Relaxed structures: YLuTa2O8

One point defect at a time was put into YLuTa2O8: Ta vacancy (site 2 of 2); Li interstitial. The perfect cell has 24 atoms. Its lattice was held, and the atoms relaxed.

A neutral Li interstitial in YLuTa2O8 (P2), 24-atom cell, spin-polarized, relaxed in PBE (VASP):
25
Lattice="4.5456 0 5.2928 -5.1201 5.5682 -0.0222 -5.1201 -5.5682 -0.0222" pbc="T T T"
Y -5.119 -4.289 -0.022
Ta -2.528 -1.67 0.007
Y -5.121 1.315 -0.023
O -6.503 -0.41 0.707
O -1.349 -0.477 0.896
O -6.736 2.366 1.141
O -1.482 2.521 1.231
O -3.895 3.317 1.359
O -3.811 -2.135 1.521
O -4.063 -4.958 1.819
O -4.079 0.612 1.897
Lu -5.56 -1.128 2.532
Ta -2.847 -3.745 2.625
Li -2.848 -0.685 2.624
Ta -2.847 1.922 2.624
Lu -0.135 -1.127 2.715
O -1.616 0.611 3.349
O -1.631 -4.958 3.43
O -1.884 -2.134 3.727
O -1.8 3.317 3.889
O -4.212 2.519 4.018
O 1.041 2.365 4.109
O -4.345 -0.477 4.351
O 0.807 -0.412 4.542
Ta -3.167 -1.67 5.242
